Orthorhombic Hf2VN3 from first principles

The starting structure is that of HfN (Fm-3m), with 1/3 of the Hf replaced by V in one ordered arrangement.

We optimised the atoms and lattice with plane-wave PBEsol in our DFT code, keeping the symmetry. We then ran the hybrid HSEsol (our DFT code), r2SCAN (our DFT code) and PBE (VASP) on the result.

Computing times, on virtual CPUs of a shared Intel Xeon (Granite Rapids) server
Method | k-points | One run
PBEsol (our DFT code) | 12×12×12 | 65 s on 6 CPUs
PBE (VASP) | 12×12×12 | not given
r2SCAN (our DFT code) | 12×12×12 | 89 s on 4 CPUs
HSEsol (our DFT code) | 7×7×7 | 93 s on 12 CPUs
One run is the wall time to compute the 6-atom cell from scratch, at fixed geometry with those k-points, plus any analysis of its bands, orbitals and charges, which differs between methods.

A machine-learned potential finds that this structure, once disturbed, distorts and gains at least 5 meV per atom. The density of states is a broadened average over interpolated bands, and can be 20% or more from the value at the Fermi level itself. The spins were started parallel.

The crystal is orthorhombic (Immm). Its primitive cell in extended XYZ format, in Å:
6
Lattice="-3.1131 0 0 0 4.4162 0 1.5565 -2.2081 -4.6356" pbc="T T T"
N 0 2.208 0
N 0 2.208 -3.123
N -1.557 0 -1.513
V 0 0 0
Hf 0 0 -3.118
Hf -1.557 2.208 -1.517

Formation energy (eV/atom): PBEsol gives −1.596
Spin moment per atom (μB): PBEsol gives 0.20, HSEsol gives 0.36, r2SCAN gives 0.35, PBE gives 0.22
Volume per atom (Å³): PBEsol gives 10.62
Density of states within 0.4 eV of E_F (states/eV per atom): PBEsol gives 0.46, r2SCAN gives 0.26, PBE gives 0.42

It has no band gap in PBEsol, and the states at the Fermi level are mainly V d.